Relaxed structures from a DFT study of interstitial Cr in Al2O3 (R-3c)

They can include metastable forms and reference structures, such as a clean host or a free molecule. Learned potentials proposed many of the starting structures, and made any amorphous part.

A periodic cell (Al32CrO48, charge +1, net moment 3 μB), relaxed in DD-RSH-CAM:
81
Lattice="-4.7595 -8.2436 0 -9.5189 0 0 -4.7595 -2.7479 -8.6638" pbc="T T T"
Al -9.523 -8.259 -8.432
Al -11.901 -4.116 -8.429
Al -7.123 -4.119 -8.436
Al -14.269 -8.24 -8.297
O -13.344 -9.618 -7.561
O -8.594 -9.619 -7.578
O -15.928 -8.365 -7.563
O -11.166 -8.357 -7.575
O -8.766 -6.754 -7.63
O -13.538 -6.749 -7.558
O -10.967 -5.513 -7.617
O -6.191 -5.495 -7.6
O -13.537 -4.236 -7.581
O -8.798 -4.213 -7.625
O -11.171 -2.636 -7.575
O -6.411 -2.636 -7.583
Al -11.897 -6.878 -6.723
Al -7.104 -6.87 -6.748
Al -4.755 -2.752 -6.745
Al -9.521 -2.732 -6.733
Al -9.482 -5.496 -6.533
Al -16.662 -9.619 -6.251
Al -11.894 -9.622 -6.254
Al -14.264 -5.495 -6.255
O -7.716 -5.591 -5.494
O -10.251 -9.75 -5.415
O -15.003 -9.724 -5.414
O -12.631 -8.142 -5.405
O -7.861 -8.124 -5.423
O -15.164 -6.891 -5.418
O -10.457 -6.936 -5.413
O -12.615 -5.616 -5.408
O -10.301 -3.965 -5.408
O -5.456 -4.003 -5.424
O -8.069 -2.754 -5.425
O -12.833 -2.731 -5.41
Al -14.271 -8.251 -4.569
Al -9.506 -8.308 -4.576
Al -11.967 -4.097 -4.555
Al -7.079 -4.091 -4.598
Cr -9.519 -5.497 -4.331
Al -11.958 -6.904 -4.065
Al -7.07 -6.897 -4.108
Al -9.531 -2.687 -4.087
Al -4.766 -2.744 -4.094
O -6.204 -8.264 -3.253
O -8.736 -7.03 -3.255
O -6.422 -5.379 -3.255
O -8.58 -4.059 -3.25
O -6.406 -2.853 -3.258
O -10.968 -8.241 -3.238
O -13.582 -6.992 -3.239
O -11.321 -5.404 -3.169
O -3.873 -4.104 -3.245
O -11.176 -2.87 -3.24
O -4.034 -1.271 -3.249
O -8.786 -1.244 -3.248
Al -4.774 -5.5 -2.408
Al -7.143 -1.373 -2.409
Al -2.375 -1.376 -2.413
Al -9.556 -5.499 -2.13
Al -9.516 -8.262 -1.93
Al -14.283 -8.243 -1.918
Al -11.934 -4.125 -1.915
Al -7.14 -4.116 -1.94
O -12.627 -8.359 -1.08
O -7.867 -8.359 -1.088
O -5.5 -6.759 -1.082
O -12.846 -5.499 -1.063
O -5.499 -4.246 -1.105
O -7.871 -2.637 -1.089
O -3.109 -2.63 -1.1
O -10.443 -1.375 -1.085
O -5.693 -1.376 -1.102
O -10.239 -6.781 -1.038
O -8.07 -5.482 -1.046
O -10.271 -4.24 -1.034
Al -4.768 -2.755 -0.366
Al -11.914 -6.876 -0.227
Al -7.136 -6.879 -0.234
Al -9.514 -2.735 -0.232

A periodic cell (Al32CrO48, charge +5, net moment 1 μB), relaxed in HSE06:
81
Lattice="-4.7595 -8.2436 0 -9.5189 0 0 -4.7595 -2.7479 -8.6638" pbc="T T T"
Al -14.259 -8.201 -8.42
Al -11.911 -4.072 -8.406
Al -7.075 -4.089 -8.418
O -13.303 -9.55 -7.557
O -15.926 -8.376 -7.553
O -13.582 -6.723 -7.554
O -13.533 -4.229 -7.554
O -8.705 -9.502 -7.541
O -11.021 -8.255 -7.542
O -8.777 -6.857 -7.55
O -10.909 -5.523 -7.541
O -6.23 -5.445 -7.528
O -8.814 -4.203 -7.547
O -11.178 -2.606 -7.533
O -6.399 -2.575 -7.537
Al -7.026 -6.879 -6.793
Al -11.991 -6.826 -6.725
Al -4.752 -2.799 -6.745
Al -9.5 -2.629 -6.737
Al -9.512 -8.221 -6.481
Cr -9.483 -5.356 -6.274
Al -16.596 -9.645 -6.21
Al -11.942 -9.623 -6.214
Al -14.289 -5.456 -6.228
O -8.014 -5.552 -5.485
O -10.27 -4.052 -5.473
O -14.98 -9.728 -5.381
O -10.22 -9.541 -5.396
O -12.59 -8.094 -5.41
O -7.985 -8.133 -5.423
O -10.314 -6.896 -5.421
O -15.28 -6.844 -5.393
O -12.604 -5.6 -5.405
O -5.499 -3.938 -5.397
O -12.837 -2.708 -5.408
O -8.089 -2.73 -5.393
Al -14.26 -8.216 -4.562
Al -11.939 -4.107 -4.527
Al -7.112 -3.993 -4.499
Al -9.496 -8.212 -4.163
Al -4.727 -2.715 -4.05
Al -7.071 -6.88 -3.975
Al -11.922 -6.843 -4.029
Al -9.485 -2.652 -3.983
O -13.573 -6.962 -3.281
O -11.138 -5.367 -3.265
O -6.434 -5.32 -3.31
O -8.588 -4.079 -3.252
O -3.815 -4.091 -3.264
O -11.154 -2.854 -3.255
O -6.212 -8.268 -3.245
O -8.714 -6.929 -3.176
O -6.388 -2.779 -3.24
O -8.755 -1.197 -3.216
O -10.971 -8.164 -3.139
O -4.03 -1.258 -3.137
Al -4.762 -5.462 -2.583
Al -9.502 -5.448 -2.377
Al -2.351 -1.38 -2.366
Al -7.13 -1.33 -2.36
Al -14.264 -8.231 -1.909
Al -11.861 -4.105 -1.914
Al -7.153 -4.077 -1.902
Al -9.502 -8.217 -1.71
O -5.536 -6.736 -1.162
O -5.464 -4.19 -1.161
O -12.794 -5.503 -1.143
O -10.232 -4.211 -1.062
O -10.427 -1.355 -1.06
O -7.851 -8.362 -1.006
O -12.632 -8.306 -1.025
O -10.208 -6.713 -1.027
O -8.023 -5.45 -1.043
O -7.838 -2.599 -1.047
O -3.087 -2.64 -1.037
O -5.688 -1.339 -1.002
Al -11.855 -6.831 -0.252
Al -4.753 -2.729 -0.333
Al -7.143 -6.863 -0.246
Al -9.495 -2.725 -0.242
Al -4.761 -5.497 -0.131

A periodic cell (Al32CrO48, charge +3, net moment 3 μB), relaxed in DD-RSH-CAM:
81
Lattice="-4.7595 -8.2436 0 -9.5189 0 0 -4.7595 -2.7479 -8.6638" pbc="T T T"
Al -14.248 -8.27 -8.399
Al -9.505 -8.278 -8.404
Al -7.097 -4.126 -8.407
O -13.316 -9.619 -7.567
O -15.906 -8.417 -7.555
O -11.139 -8.394 -7.562
O -8.755 -6.779 -7.592
O -6.157 -5.5 -7.555
O -8.779 -4.233 -7.585
O -6.404 -2.648 -7.562
O -8.548 -9.657 -7.547
O -13.524 -6.749 -7.544
O -11.087 -5.434 -7.521
O -13.385 -4.189 -7.543
O -11.161 -2.815 -7.54
Al -11.898 -6.986 -6.724
Al -7.099 -6.896 -6.711
Al -9.429 -2.716 -6.747
Al -4.8 -2.724 -6.739
Al -11.894 -4.13 -6.465
Cr -9.472 -5.548 -6.266
Al -16.635 -9.556 -6.215
Al -11.878 -9.643 -6.24
Al -14.329 -5.552 -6.211
O -14.991 -9.774 -5.417
O -10.203 -9.78 -5.403
O -12.619 -8.136 -5.402
O -7.859 -8.137 -5.396
O -15.178 -6.915 -5.396
O -10.484 -6.933 -5.38
O -7.775 -5.648 -5.388
O -12.599 -5.476 -5.412
O -10.403 -4.042 -5.374
O -5.44 -4.019 -5.414
O -12.694 -2.844 -5.414
O -8.078 -2.793 -5.412
Al -14.267 -8.267 -4.56
Al -9.492 -8.276 -4.553
Al -7.116 -4.156 -4.56
Al -11.882 -4.145 -4.162
Al -9.5 -2.75 -4.057
Al -4.765 -2.778 -4.055
Al -11.858 -6.927 -4.037
Al -7.114 -6.89 -4.049
O -10.933 -8.289 -3.258
O -13.521 -6.981 -3.253
O -8.602 -4.157 -3.262
O -6.412 -2.902 -3.278
O -8.776 -1.265 -3.274
O -3.989 -1.304 -3.257
O -6.185 -8.269 -3.23
O -8.776 -7.016 -3.231
O -6.387 -5.398 -3.221
O -11.168 -5.441 -3.144
O -3.838 -4.111 -3.148
O -11.114 -2.881 -3.14
Al -7.123 -1.407 -2.571
Al -9.479 -5.535 -2.376
Al -4.752 -5.527 -2.373
Al -2.352 -1.377 -2.375
Al -14.27 -8.255 -1.923
Al -9.481 -8.261 -1.921
Al -7.12 -4.168 -1.924
Al -11.868 -4.148 -1.718
O -7.837 -8.386 -1.074
O -12.587 -8.348 -1.142
O -5.457 -6.773 -1.063
O -8.049 -5.517 -1.066
O -7.879 -2.663 -1.139
O -5.636 -1.437 -1.141
O -10.229 -6.811 -1.034
O -12.821 -5.514 -1.024
O -10.216 -4.287 -1.016
O -5.486 -4.239 -1.037
O -3.052 -2.64 -1.026
O -10.385 -1.386 -1.032
Al -4.691 -2.768 -0.281
Al -11.893 -6.873 -0.243
Al -7.117 -6.891 -0.248
Al -9.502 -2.799 -0.238
Al -7.113 -1.394 -0.121
